Crystal record: Pb2TaSnO6 (P4/mmm)

Pb2TaSnO6 was derived from Sr2RuSnO6 (P4/mmm; itself made from SrRuO3 by substitution) by replacing Sr by Pb, then replacing Ru by Ta.

How was it computed?
The geometry is from PBE (our DFT code, 420 eV cutoff) under symmetry constraints. Values from the machine-learned potential SevenNet-0 follow a separate relaxation.

Computing times, on virtual CPUs of a shared Intel Xeon (Granite Rapids) server
Method | k-points | One run
PBE (our DFT code) | 8×8×4 | 1.8 min on 1 CPU
r2SCAN (VASP) | 8×8×4 | not given
SevenNet-0 | n/a | 1.9 s on 1 CPU
One run is the wall time to compute the 10-atom cell from scratch, at fixed geometry with those k-points, plus any analysis of its bands, orbitals and charges, which differs between methods.

A machine-learned potential finds that this structure, once disturbed, distorts and gains at least 86 meV per atom. The density of states is a broadened average over interpolated bands, and can be 20% or more from the value at the Fermi level itself.

Where are the atoms?
The crystal is tetragonal (P4/mmm). Its primitive cell in JSON:
{"lattice_angstrom": [[4.1306, 0.0, 0.0], [0.0, 4.1306, 0.0], [0.0, 0.0, 8.3418]], "species": ["O", "O", "O", "O", "O", "O", "Pb", "Pb", "Ta", "Sn"], "fractional": [[0.5, 0.0, 0.0], [0.0, 0.0, 0.2368], [0.0, 0.5, 0.0], [0.5, 0.0, 0.5], [0.0, 0.0, 0.7632], [0.0, 0.5, 0.5], [0.5, 0.5, 0.2595], [0.5, 0.5, 0.7405], [0.0, 0.0, 0.0], [0.0, 0.0, 0.5]]}

What does the calculation predict?
Method | Formation energy (eV/atom) | Volume per atom (Å³) | Density of states at E_F (states/eV per atom)
PBE | −1.684 | 14.23 | 0.29
SevenNet-0 | −1.765 | 13.99 | n/a

It has no band gap in PBE.

What is known of its stability?
At 0 K, PBE finds a vibration that is very soft or unstable.